Relaxed structures: Ti5Ru8Al3

In Ti5Ru8Al3, one Al atom in 6 (site 2 of 2) was replaced by Zn, Ga or Cd. All runs used one cell of 32 atoms, in which the atoms and the lattice relaxed.

Ti5Ru8Al3 (P2/m), relaxed in r2SCAN:
{"group": "P2/m", "cell": {"a": 6.789, "b": 3.048, "c": 10.901, "beta": 97.09}, "sites": [["Al", "1g", 0.5, 0, 0.5], ["Al", "2m", 0.1219, 0, 0.6248], ["Ru", "2n", 0.0621, 0.5, 0.8127], ["Ru", "2n", 0.1873, 0.5, 0.4409], ["Ru", "2n", 0.3129, 0.5, 0.0632], ["Ru", "2n", 0.4356, 0.5, 0.6867], ["Ti", "1a", 0, 0, 0], ["Ti", "2m", 0.2497, 0, 0.2598], ["Ti", "2m", 0.3745, 0, 0.8702]]}

Ti5Ru8Al3 (P2/m), relaxed in PBEsol:
{"group": "P2/m", "cell": {"a": 6.752, "b": 3.035, "c": 10.846, "beta": 97.1}, "sites": [["Al", "1g", 0.5, 0, 0.5], ["Al", "2m", 0.1219, 0, 0.6251], ["Ru", "2n", 0.0616, 0.5, 0.8133], ["Ru", "2n", 0.1874, 0.5, 0.4407], ["Ru", "2n", 0.313, 0.5, 0.0632], ["Ru", "2n", 0.4357, 0.5, 0.6873], ["Ti", "1a", 0, 0, 0], ["Ti", "2m", 0.2498, 0, 0.2595], ["Ti", "2m", 0.3746, 0, 0.8706]]}

Ti5Ru8Al3 (P2/m), relaxed in HSE06:
{"group": "P2/m", "cell": {"a": 6.771, "b": 3.035, "c": 10.851, "beta": 97.01}, "sites": [["Al", "1g", 0.5, 0, 0.5], ["Al", "2m", 0.1218, 0, 0.6252], ["Ru", "2n", 0.0623, 0.5, 0.8129], ["Ru", "2n", 0.1873, 0.5, 0.4407], ["Ru", "2n", 0.3128, 0.5, 0.0632], ["Ru", "2n", 0.4359, 0.5, 0.687], ["Ti", "1a", 0, 0, 0], ["Ti", "2m", 0.2498, 0, 0.2599], ["Ti", "2m", 0.3748, 0, 0.8704]]}

Zn substituting for Al (site 2 of 2) in Ti5Ru8Al3 (P2/m), 1 in 6, relaxed in r2SCAN:
32
Lattice="0 -6.1082 0 6.784 0 0.0017 -1.3541 3.0541 10.805" pbc="T T T"
Ti 0 -3.054 0.005
Ru 2.036 -4.581 0.685
Ru 2.036 -1.527 0.685
Ti 4.059 -3.054 1.395
Ti 4.069 0 1.403
Ru 6.106 -4.58 2.026
Ru 6.106 -1.528 2.026
Ti 1.337 -3.054 2.821
Ti 1.341 0 2.808
Ru 3.403 -4.581 3.381
Ru 3.403 -1.527 3.381
Al 5.446 -3.054 4.051
Al 5.444 0 4.052
Ru 0.671 -4.585 4.768
Ru 0.671 -1.523 4.768
Al 2.725 -3.054 5.397
Al 2.721 0 5.401
Ru 4.761 -1.529 6.035
Ru 4.761 1.529 6.035
Al -0.019 -3.054 6.753
Zn -0.025 0 6.778
Ru 2.036 -1.531 7.419
Ru 2.036 1.531 7.419
Ti 4.083 -3.054 7.992
Ti 4.099 0 7.994
Ru -0.68 -1.535 8.795
Ru -0.68 1.535 8.795
Ti 1.365 -3.054 9.407
Ti 1.358 0 9.39
Ru 3.391 -1.527 10.121
Ru 3.391 1.527 10.121
Ti -1.354 -3.054 10.799

Zn substituting for Al (site 2 of 2) in Ti5Ru8Al3 (P2/m), 1 in 6, relaxed in PBEsol:
32
Lattice="0 -6.0793 0 6.7473 0 0.0006 -1.3485 3.0397 10.751" pbc="T T T"
Ti 0 -3.04 0.005
Ru 2.026 -4.56 0.68
Ru 2.026 -1.52 0.68
Ti 4.037 -3.04 1.383
Ti 4.047 0 1.392
Ru 6.077 -4.559 2.009
Ru 6.077 -1.521 2.009
Ti 1.332 -3.04 2.802
Ti 1.334 0 2.79
Ru 3.384 -4.56 3.357
Ru 3.384 -1.52 3.357
Al 5.417 -3.04 4.026
Al 5.416 0 4.028
Ru 0.668 -4.564 4.744
Ru 0.668 -1.515 4.744
Al 2.708 -3.04 5.37
Al 2.704 0 5.374
Ru 4.733 -1.521 6.006
Ru 4.733 1.521 6.006
Al -0.021 -3.04 6.724
Zn -0.027 0 6.749
Ru 2.021 -1.523 7.387
Ru 2.021 1.523 7.387
Ti 4.059 -3.04 7.955
Ti 4.076 0 7.956
Ru -0.683 -1.528 8.756
Ru -0.683 1.528 8.756
Ti 1.348 0 9.344
Ti 1.356 -3.04 9.362
Ru 3.37 -1.519 10.07
Ru 3.37 1.519 10.07
Ti 5.398 -3.04 10.747

Zn substituting for Al (site 2 of 2) in Ti5Ru8Al3 (P2/m), 1 in 6, relaxed in HSE06:
32
Lattice="0 -6.0819 0 6.7675 0 0.0081 -1.3406 3.041 10.7605" pbc="T T T"
Ti 0.001 -3.041 0.004
Ru 2.032 -4.562 0.684
Ru 2.032 -1.52 0.684
Ti 4.05 -3.041 1.392
Ti 4.06 0 1.399
Ru 6.09 -4.561 2.021
Ru 6.09 -1.521 2.021
Ti 1.337 -3.041 2.811
Ti 1.342 0 2.797
Ru 3.396 -4.562 3.367
Ru 3.396 -1.52 3.367
Al 5.438 -3.041 4.035
Al 5.438 0 4.039
Ru 0.674 -4.563 4.74
Ru 0.674 -1.519 4.74
Al 2.723 -3.041 5.378
Al 2.713 0 5.384
Ru 4.749 -1.524 6.015
Ru 4.749 1.524 6.015
Al -0.016 -3.041 6.729
Zn -0.019 0 6.75
Ru 2.043 -1.526 7.4
Ru 2.043 1.526 7.4
Ti 4.08 -3.041 7.964
Ti 4.095 0 7.966
Ru -0.667 -1.53 8.765
Ru -0.667 1.53 8.765
Ti 1.371 -3.041 9.373
Ti 1.367 0 9.36
Ru 3.394 -1.52 10.086
Ru 3.394 1.52 10.086
Ti -1.34 -3.041 10.754

Ga substituting for Al (site 2 of 2) in Ti5Ru8Al3 (P2/m), 1 in 6, relaxed in r2SCAN:
32
Lattice="0 -6.0999 0 6.7896 0 0.0029 -1.3533 3.0499 10.8186" pbc="T T T"
Ti 0 -3.05 0.005
Ti 0 0 0.002
Ru 2.039 -4.575 0.684
Ru 2.039 -1.525 0.684
Ti 4.068 -3.05 1.402
Ti 4.071 0 1.405
Ru 6.114 -4.574 2.029
Ru 6.114 -1.526 2.029
Ti 1.341 -3.05 2.817
Ti 1.343 0 2.812
Ru 3.406 -4.574 3.386
Ru 3.406 -1.526 3.386
Al 5.445 0 4.049
Al 5.454 -3.05 4.06
Ru 0.673 -4.582 4.776
Ru 0.673 -1.518 4.776
Al 2.723 -3.05 5.406
Al 2.737 0 5.401
Ru 4.766 -1.525 6.05
Ru 4.766 1.525 6.05
Al -0.017 -3.05 6.76
Ga -0.029 0 6.783
Ru 2.031 -1.523 7.427
Ru 2.031 1.523 7.427
Ti 4.088 -3.05 8.008
Ti 4.094 0 8.01
Ru -0.679 -1.53 8.798
Ru -0.679 1.53 8.798
Ti 1.368 -3.05 9.42
Ti 1.366 0 9.414
Ru 3.397 -1.524 10.135
Ru 3.397 1.524 10.135

Ga substituting for Al (site 2 of 2) in Ti5Ru8Al3 (P2/m), 1 in 6, relaxed in PBEsol:
32
Lattice="0 -6.072 0 6.7529 0 0.0022 -1.3471 3.036 10.7643" pbc="T T T"
Ti 0 -3.036 0.004
Ti -0.001 0 0.002
Ru 2.029 -4.554 0.68
Ru 2.029 -1.518 0.68
Ti 4.046 -3.036 1.391
Ti 4.049 0 1.394
Ru 6.084 -4.553 2.012
Ru 6.084 -1.519 2.012
Ti 1.335 -3.036 2.799
Ti 1.337 0 2.794
Ru 3.387 -4.553 3.362
Ru 3.387 -1.519 3.362
Al 5.425 -3.036 4.035
Al 5.416 0 4.025
Ru 0.67 -4.561 4.751
Ru 0.67 -1.511 4.751
Al 2.706 -3.036 5.379
Al 2.72 0 5.374
Ru 4.738 -1.518 6.02
Ru 4.738 1.518 6.02
Al -0.018 -3.036 6.731
Ga -0.029 0 6.752
Ru 2.018 -1.516 7.395
Ru 2.018 1.516 7.395
Ti 4.064 -3.036 7.971
Ti 4.071 0 7.973
Ru -0.68 -1.523 8.76
Ru -0.68 1.523 8.76
Ti 1.36 -3.036 9.375
Ti 1.357 0 9.37
Ru 3.377 -1.518 10.084
Ru 3.377 1.518 10.084

Ga substituting for Al (site 2 of 2) in Ti5Ru8Al3 (P2/m), 1 in 6, relaxed in HSE06:
32
Lattice="0 -6.0734 0 6.7722 0 0.0086 -1.3408 3.0367 10.7705" pbc="T T T"
Ti 0 -3.037 0.004
Ti 0 0 0.001
Ru 2.034 -4.555 0.682
Ru 2.034 -1.518 0.682
Ti 4.058 -3.037 1.399
Ti 4.061 0 1.4
Ru 6.098 -4.555 2.023
Ru 6.098 -1.519 2.023
Ti 1.341 -3.037 2.806
Ti 1.343 0 2.8
Ru 3.399 -4.554 3.372
Ru 3.399 -1.519 3.372
Al 5.444 -3.037 4.043
Al 5.437 0 4.033
Ru 0.676 -4.561 4.75
Ru 0.676 -1.513 4.75
Al 2.72 -3.037 5.385
Al 2.73 0 5.381
Ru 4.756 -1.519 6.029
Ru 4.756 1.519 6.029
Al -0.013 -3.037 6.734
Ga -0.023 0 6.754
Ru 2.035 -1.518 7.402
Ru 2.035 1.518 7.402
Ti 4.083 -3.037 7.977
Ti 4.09 0 7.979
Ru -0.668 -1.523 8.762
Ru -0.668 1.523 8.762
Ti 1.373 -3.037 9.382
Ti 1.372 0 9.378
Ru 3.398 -1.518 10.095
Ru 3.398 1.518 10.095

Cd substituting for Al (site 2 of 2) in Ti5Ru8Al3 (P2/m), 1 in 6, relaxed in r2SCAN:
32
Lattice="0 -6.1298 0 6.8126 0 0.0025 -1.3586 3.0649 10.8634" pbc="T T T"
Ti 6.808 -3.065 0.017
Ti 6.81 0 0.012
Ru 2.048 -4.598 0.692
Ru 2.048 -1.532 0.692
Ti 4.081 -3.065 1.407
Ti 4.089 0 1.416
Ru 6.133 -4.596 2.032
Ru 6.133 -1.534 2.032
Ti 1.353 -3.065 2.81
Ti 1.355 0 2.809
Ru 3.418 -4.597 3.389
Ru 3.418 -1.532 3.389
Al 5.465 -3.065 4.056
Al 5.464 0 4.062
Ru 0.686 -4.573 4.735
Ru 0.686 -1.557 4.735
Al 2.723 -3.065 5.417
Al 2.728 0 5.424
Ru 4.743 -1.559 6.048
Ru 4.743 1.559 6.048
Al -0.02 -3.065 6.783
Cd -0.017 0 6.804
Ru 2.081 -1.561 7.487
Ru 2.081 1.561 7.487
Ti 4.107 -3.065 8.047
Ti 4.1 0 8.052
Ru -0.692 -1.564 8.889
Ru -0.692 1.564 8.889
Ti 1.376 -3.065 9.477
Ti 1.373 0 9.477
Ru 3.404 -1.531 10.189
Ru 3.404 1.531 10.189

Cd substituting for Al (site 2 of 2) in Ti5Ru8Al3 (P2/m), 1 in 6, relaxed in PBEsol:
32
Lattice="0 -6.1002 0 6.775 0 0.0015 -1.3527 3.0501 10.8071" pbc="T T T"
Ti 6.77 -3.05 0.016
Ti 6.772 0 0.014
Ru 2.038 -4.576 0.687
Ru 2.038 -1.525 0.687
Ti 4.059 -3.05 1.394
Ti 4.067 0 1.406
Ru 6.103 -4.574 2.015
Ru 6.103 -1.526 2.015
Ti 1.348 -3.05 2.789
Ti 1.348 0 2.791
Ru 3.398 -4.576 3.366
Ru 3.398 -1.525 3.366
Al 5.434 -3.05 4.03
Al 5.435 0 4.039
Ru 0.682 -4.552 4.71
Ru 0.682 -1.549 4.71
Al 2.703 -3.05 5.388
Al 2.707 0 5.398
Ru 4.714 -1.552 6.018
Ru 4.714 1.552 6.018
Al -0.02 -3.05 6.752
Cd -0.02 0 6.774
Ru 2.068 -1.554 7.453
Ru 2.068 1.554 7.453
Ti 4.085 -3.05 8.009
Ti 4.079 0 8.012
Ru -0.694 -1.557 8.848
Ru -0.694 1.557 8.848
Ti 1.369 -3.05 9.43
Ti 1.364 0 9.425
Ru 3.383 -1.524 10.136
Ru 3.383 1.524 10.136

Cd substituting for Al (site 2 of 2) in Ti5Ru8Al3 (P2/m), 1 in 6, relaxed in HSE06:
32
Lattice="0 -6.1021 0 6.7927 0 0.0074 -1.3468 3.0511 10.8222" pbc="T T T"
Ti 6.789 -3.051 0.021
Ti 6.791 0 0.015
Ru 2.042 -4.578 0.69
Ru 2.042 -1.525 0.69
Ti 4.07 -3.051 1.403
Ti 4.079 0 1.411
Ru 6.114 -4.575 2.026
Ru 6.114 -1.527 2.026
Ti 1.351 -3.051 2.802
Ti 1.355 0 2.798
Ru 3.41 -4.577 3.375
Ru 3.41 -1.525 3.375
Al 5.453 -3.051 4.043
Al 5.452 0 4.048
Ru 0.687 -4.554 4.71
Ru 0.687 -1.548 4.71
Al 2.721 -3.051 5.399
Al 2.722 0 5.407
Ru 4.73 -1.551 6.033
Ru 4.73 1.551 6.033
Al -0.02 -3.051 6.761
Cd -0.013 0 6.776
Ru 2.081 -1.552 7.47
Ru 2.081 1.552 7.47
Ti 4.097 -3.051 8.019
Ti 4.091 0 8.028
Ru -0.678 -1.555 8.858
Ru -0.678 1.555 8.858
Ti 1.38 -3.051 9.446
Ti 1.377 0 9.448
Ru 3.404 -1.524 10.155
Ru 3.404 1.524 10.155
